Relaxed structures: In2GaAl3N6

A uniaxial stress strained In2GaAl3N6 along [010]. Positive strain is tensile. Indices refer to the conventional cell of the ordered crystal (Cm). The atoms and the rest of the lattice relaxed, so that the only stress is the imposed one.

In2GaAl3N6 (Cm), -1.6% uniaxial strain along [010], relaxed in PBEsol (VASP):
{"group": "Cm", "cell": {"a": 11.959, "b": 3.197, "c": 7.835, "beta": 104.74}, "sites": [["Al", "2a", 0.11, 0, 0.2132], ["Al", "2a", 0.2223, 0.5, 0.9572], ["Al", "2a", 0.3891, 0, 0.2627], ["Ga", "2a", 0.445, 0, 0.9036], ["In", "2a", 0.055, 0, 0.6109], ["In", "2a", 0.2835, 0.5, 0.5545], ["N", "2a", 0.0177, 0.5, 0.1546], ["N", "2a", 0.0744, 0.5, 0.7937], ["N", "2a", 0.1744, 0, 0.4564], ["N", "2a", 0.2377, 0, 0.0977], ["N", "2a", 0.3468, 0.5, 0.8391], ["N", "2a", 0.404, 0.5, 0.3962]]}

In2GaAl3N6 (Cm), -0.8% uniaxial strain along [010], relaxed in PBEsol (VASP):
{"group": "Cm", "cell": {"a": 11.939, "b": 3.223, "c": 7.818, "beta": 104.8}, "sites": [["Al", "2a", 0.1099, 0, 0.2132], ["Al", "2a", 0.2223, 0.5, 0.9575], ["Al", "2a", 0.3891, 0, 0.263], ["Ga", "2a", 0.4448, 0, 0.9035], ["In", "2a", 0.055, 0, 0.6115], ["In", "2a", 0.2831, 0.5, 0.5542], ["N", "2a", 0.0182, 0.5, 0.1552], ["N", "2a", 0.0742, 0.5, 0.793], ["N", "2a", 0.1749, 0, 0.457], ["N", "2a", 0.2375, 0, 0.097], ["N", "2a", 0.3472, 0.5, 0.8396], ["N", "2a", 0.4038, 0.5, 0.3952]]}

In2GaAl3N6 (Cm), +0.8% uniaxial strain along [010], relaxed in PBEsol (VASP):
{"group": "Cm", "cell": {"a": 11.896, "b": 3.275, "c": 7.784, "beta": 104.91}, "sites": [["Al", "2a", 0.1095, 0, 0.2132], ["Al", "2a", 0.2223, 0.5, 0.9582], ["Al", "2a", 0.3891, 0, 0.2634], ["Ga", "2a", 0.4444, 0, 0.9035], ["In", "2a", 0.0549, 0, 0.6127], ["In", "2a", 0.2823, 0.5, 0.5535], ["N", "2a", 0.0192, 0.5, 0.1563], ["N", "2a", 0.0738, 0.5, 0.7915], ["N", "2a", 0.1758, 0, 0.4582], ["N", "2a", 0.237, 0, 0.0956], ["N", "2a", 0.3481, 0.5, 0.8407], ["N", "2a", 0.4035, 0.5, 0.3934]]}

In2GaAl3N6 (Cm), +1.6% uniaxial strain along [010], relaxed in PBEsol (VASP):
{"group": "Cm", "cell": {"a": 11.875, "b": 3.301, "c": 7.766, "beta": 104.97}, "sites": [["Al", "2a", 0.1094, 0, 0.2132], ["Al", "2a", 0.2223, 0.5, 0.9585], ["Al", "2a", 0.3891, 0, 0.2636], ["Ga", "2a", 0.4442, 0, 0.9034], ["In", "2a", 0.0549, 0, 0.6132], ["In", "2a", 0.2819, 0.5, 0.5532], ["N", "2a", 0.0197, 0.5, 0.1569], ["N", "2a", 0.0736, 0.5, 0.7907], ["N", "2a", 0.1763, 0, 0.4588], ["N", "2a", 0.2368, 0, 0.0949], ["N", "2a", 0.3485, 0.5, 0.8412], ["N", "2a", 0.4033, 0.5, 0.3924]]}

In2GaAl3N6 (Cm), +1.6% uniaxial strain along [010], other dimensions held, relaxed in PBEsol (VASP):
{"group": "Cm", "cell": {"a": 11.918, "b": 3.301, "c": 7.801, "beta": 104.86}, "sites": [["Al", "2a", 0.1095, 0, 0.2134], ["Al", "2a", 0.2224, 0.5, 0.9582], ["Al", "2a", 0.389, 0, 0.2636], ["Ga", "2a", 0.4445, 0, 0.9035], ["In", "2a", 0.0547, 0, 0.613], ["In", "2a", 0.2818, 0.5, 0.5532], ["N", "2a", 0.0194, 0.5, 0.1565], ["N", "2a", 0.074, 0.5, 0.7909], ["N", "2a", 0.176, 0, 0.4585], ["N", "2a", 0.2369, 0, 0.0952], ["N", "2a", 0.3485, 0.5, 0.8408], ["N", "2a", 0.4033, 0.5, 0.393]]}
